Relaxed structures: TaNbP2

In TaNbP2, every P atom was replaced by N, Sb or Bi. Each began in the structure of TaNbP2, and the atoms and the lattice relaxed within its symmetry.

TaNbP2 (Cm), relaxed in PBEsol:
{"group": "Cm", "cell": {"a": 11.773, "b": 3.309, "c": 6.637, "beta": 106.35}, "sites": [["Nb", "2a", 0, 0.5, 0.7503], ["Nb", "2a", 0.25, 0, 0.8753], ["P", "2a", 0.1672, 0.5, 0.0836], ["P", "2a", 0.1675, 0.5, 0.5837], ["P", "2a", 0.4172, 0.5, 0.4587], ["P", "2a", 0.4179, 0.5, 0.959], ["Ta", "2a", 0.0002, 0.5, 0.25], ["Ta", "2a", 0.2495, 0, 0.3743]]}

TaNbN2 (Cm), relaxed in PBEsol:
{"group": "Cm", "cell": {"a": 10.62, "b": 2.887, "c": 5.775, "beta": 105.77}, "sites": [["N", "2a", 0.1677, 0.5, 0.0867], ["N", "2a", 0.1679, 0.5, 0.581], ["N", "2a", 0.4167, 0.5, 0.4567], ["N", "2a", 0.4189, 0.5, 0.9611], ["Nb", "2a", 0.2498, 0, 0.8751], ["Nb", "2a", 0.4997, 0, 0.7503], ["Ta", "2a", 0.2494, 0, 0.3744], ["Ta", "2a", 0.4995, 0, 0.2493]]}
